Monoclinic In6N5P from first principles

This crystal was modelled from Ga6N5P (Cm; itself made from GaN by substitution) by replacing Ga by In.

How was it computed?
PBE: plane-wave DFT (VASP), gave the structure
SevenNet-0: machine-learned potential, relaxed for itself

Computing times, on virtual CPUs of a shared server
Method | k-points | One run
PBE (VASP) | 7×7×3 | 4.7 min on 2 CPUs
SevenNet-0 | n/a | under 1 s on 1 CPU
One run is the wall time to compute the 12-atom cell from scratch, at fixed geometry with those k-points, plus any analysis of its bands, orbitals and charges, which differs between methods.

The formation energy's elemental references include orthorhombic P.

Where are the atoms?
The crystal is monoclinic (Cm). Its primitive cell in POSCAR format:
In6N5P
1.0
0.9587 -3.5507 0
6.0701 3.5436 0.0121
-2.2644 -0.6113 8.439
N P In
5 1 6
Direct
0.9914 0.9828 0.3415
0.9332 0.8663 0.7442
0.6434 0.2868 0.6921
0.5925 0.185 0.0615
0.3193 0.6386 0.0059
0.269 0.5381 0.4056
0.404 0.808 0.2612
0.7759 0.5519 0.5945
0.0511 0.1022 0.6072
0.4454 0.8908 0.8836
0.7213 0.4427 0.9497
0.1035 0.2069 0.2031

What does the calculation predict?
Formation energy (eV/atom): PBE gives 0.121, SevenNet-0 gives 0.106
Volume per atom (Å³): PBE gives 17.56, SevenNet-0 gives 17.58
Bulk modulus (GPa): SevenNet-0 gives 100

It has no band gap in PBE. The tight-binding model GFN1-xTB disagrees on the bulk modulus, giving 72 GPa. mBJ in the program VASP has no result, as it failed a test of convergence.

What is known of its stability?
At 0 K, SevenNet-0 finds no imaginary vibration in a supercell of 24 atoms. In PBE it is unstable against its elements.